Relaxed structures: ZnCdAl4O8

One point defect at a time was put into ZnCdAl4O8: Al vacancy; Cd-on-Al antisite. The perfect cell has 28 atoms. Its lattice was held, and the atoms relaxed.

A neutral Cd-on-Al antisite in ZnCdAl4O8 (F-43m), 28-atom cell, spin-polarized, relaxed in PBEsol (VASP):
28
Lattice="0 4.1278 -4.1278 0 4.1278 4.1278 8.2557 0 0" pbc="T T T"
Zn 2.091 2.068 -2.06
O 7.046 2.891 -1.237
Al 5.151 3.078 -1.049
Al 3.155 5.225 -0.959
O 1.294 5.392 -0.97
O 3.213 3.232 -0.896
O 5.066 5.023 -0.897
Cd 8.229 4.075 -0.053
Cd 4.16 0.063 0.063
O 7.073 0.806 0.806
O 5.066 3.231 0.896
O 3.277 5.073 0.945
O 0.831 7.142 0.873
Cd 1.007 1.041 1.041
Al 5.171 5.15 1.022
Al 7.166 7.153 0.976
Al 3.155 3.169 1.097
O 7.022 5.273 1.146
O 5.295 7.02 1.188
O 3.165 1.328 1.328
O 1.294 3.158 1.264
Zn 6.149 2.034 2.034
O 5.295 5.316 2.892
O 2.961 3.012 3.012
O 0.831 5.001 3.014
Al 7.166 5.104 3.025
Al 1.049 3.112 3.112
O 7.33 3.154 3.154
